Relaxed structures: CaTi2Ir2

Hydrostatic pressure was applied to CaTi2Ir2. The atoms and the lattice relaxed at each pressure.

CaTi2Ir2 (I4/mmm), relaxed in rMS-RPBEl (VASP):
{"group": "I4/mmm", "cell": {"a": 4.245, "c": 10.834}, "sites": [["Ca", "2a", 0, 0, 0], ["Ir", "4e", 0, 0, 0.3805], ["Ti", "4d", 0, 0.5, 0.25]]}

CaTi2Ir2 (I4/mmm), relaxed in r2SCAN+SOC (our DFT code):
{"group": "I4/mmm", "cell": {"a": 4.219, "c": 10.867}, "sites": [["Ca", "2a", 0, 0, 0], ["Ir", "4e", 0, 0, 0.3803], ["Ti", "4d", 0, 0.5, 0.25]]}

CaTi2Ir2 (I4/mmm), at 2.5 GPa, relaxed in r2SCAN (our DFT code):
{"group": "I4/mmm", "cell": {"a": 4.199, "c": 10.799}, "sites": [["Ca", "2a", 0, 0, 0], ["Ir", "4e", 0, 0, 0.3804], ["Ti", "4d", 0, 0.5, 0.25]]}

CaTi2Ir2 (I4/mmm), at 2.5 GPa, relaxed in PBEsol (our DFT code):
{"group": "I4/mmm", "cell": {"a": 4.167, "c": 10.743}, "sites": [["Ca", "2a", 0, 0, 0], ["Ir", "4e", 0, 0, 0.3804], ["Ti", "4d", 0, 0.5, 0.25]]}

CaTi2Ir2 (I4/mmm), at 2.5 GPa, relaxed in rMS-RPBEl (VASP):
{"group": "I4/mmm", "cell": {"a": 4.215, "c": 10.785}, "sites": [["Ca", "2a", 0, 0, 0], ["Ir", "4e", 0, 0, 0.3809], ["Ti", "4d", 0, 0.5, 0.25]]}

CaTi2Ir2 (I4/mmm), at 2.5 GPa, relaxed in r2SCAN+SOC (our DFT code):
{"group": "I4/mmm", "cell": {"a": 4.191, "c": 10.82}, "sites": [["Ca", "2a", 0, 0, 0], ["Ir", "4e", 0, 0, 0.3807], ["Ti", "4d", 0, 0.5, 0.25]]}

CaTi2Ir2 (I4/mmm), at 2.5 GPa, relaxed in HSE06 (our DFT code):
{"group": "I4/mmm", "cell": {"a": 4.187, "c": 10.804}, "sites": [["Ca", "2a", 0, 0, 0], ["Ir", "4e", 0, 0, 0.3804], ["Ti", "4d", 0, 0.5, 0.25]]}

CaTi2Ir2 (I4/mmm), at 5 GPa, relaxed in r2SCAN (our DFT code):
{"group": "I4/mmm", "cell": {"a": 4.173, "c": 10.757}, "sites": [["Ca", "2a", 0, 0, 0], ["Ir", "4e", 0, 0, 0.3807], ["Ti", "4d", 0, 0.5, 0.25]]}

CaTi2Ir2 (I4/mmm), at 5 GPa, relaxed in PBEsol (our DFT code):
{"group": "I4/mmm", "cell": {"a": 4.141, "c": 10.706}, "sites": [["Ca", "2a", 0, 0, 0], ["Ir", "4e", 0, 0, 0.3808], ["Ti", "4d", 0, 0.5, 0.25]]}

CaTi2Ir2 (I4/mmm), at 5 GPa, relaxed in rMS-RPBEl (VASP):
{"group": "I4/mmm", "cell": {"a": 4.187, "c": 10.742}, "sites": [["Ca", "2a", 0, 0, 0], ["Ir", "4e", 0, 0, 0.3812], ["Ti", "4d", 0, 0.5, 0.25]]}

CaTi2Ir2 (I4/mmm), at 5 GPa, relaxed in r2SCAN+SOC (our DFT code):
{"group": "I4/mmm", "cell": {"a": 4.164, "c": 10.778}, "sites": [["Ca", "2a", 0, 0, 0], ["Ir", "4e", 0, 0, 0.381], ["Ti", "4d", 0, 0.5, 0.25]]}

CaTi2Ir2 (I4/mmm), at 5 GPa, relaxed in HSE06 (our DFT code):
{"group": "I4/mmm", "cell": {"a": 4.162, "c": 10.76}, "sites": [["Ca", "2a", 0, 0, 0], ["Ir", "4e", 0, 0, 0.3807], ["Ti", "4d", 0, 0.5, 0.25]]}

CaTi2Ir2 (I4/mmm), at 7.5 GPa, relaxed in r2SCAN (our DFT code):
{"group": "I4/mmm", "cell": {"a": 4.147, "c": 10.721}, "sites": [["Ca", "2a", 0, 0, 0], ["Ir", "4e", 0, 0, 0.381], ["Ti", "4d", 0, 0.5, 0.25]]}

CaTi2Ir2 (I4/mmm), at 7.5 GPa, relaxed in PBEsol (our DFT code):
{"group": "I4/mmm", "cell": {"a": 4.115, "c": 10.672}, "sites": [["Ca", "2a", 0, 0, 0], ["Ir", "4e", 0, 0, 0.3811], ["Ti", "4d", 0, 0.5, 0.25]]}

CaTi2Ir2 (I4/mmm), at 7.5 GPa, relaxed in rMS-RPBEl (VASP):
{"group": "I4/mmm", "cell": {"a": 4.161, "c": 10.705}, "sites": [["Ca", "2a", 0, 0, 0], ["Ir", "4e", 0, 0, 0.3815], ["Ti", "4d", 0, 0.5, 0.25]]}

CaTi2Ir2 (I4/mmm), at 7.5 GPa, relaxed in r2SCAN+SOC (our DFT code):
{"group": "I4/mmm", "cell": {"a": 4.139, "c": 10.742}, "sites": [["Ca", "2a", 0, 0, 0], ["Ir", "4e", 0, 0, 0.3813], ["Ti", "4d", 0, 0.5, 0.25]]}

CaTi2Ir2 (I4/mmm), at 7.5 GPa, relaxed in HSE06 (our DFT code):
{"group": "I4/mmm", "cell": {"a": 4.138, "c": 10.721}, "sites": [["Ca", "2a", 0, 0, 0], ["Ir", "4e", 0, 0, 0.381], ["Ti", "4d", 0, 0.5, 0.25]]}
